Relaxed structures: Sc3InN4

In Sc3InN4, every Sc atom was replaced by Al, Ti or Y. Each began in the structure of Sc3InN4, and the atoms and the lattice relaxed within its symmetry.

Ti3InN4 (Pm-3m), relaxed in LDA:
{"group": "Pm-3m", "cell": {"a": 4.3}, "sites": [["In", "1a", 0, 0, 0], ["N", "1b", 0.5, 0.5, 0.5], ["N", "3d", 0, 0, 0.5], ["Ti", "3c", 0, 0.5, 0.5]]}
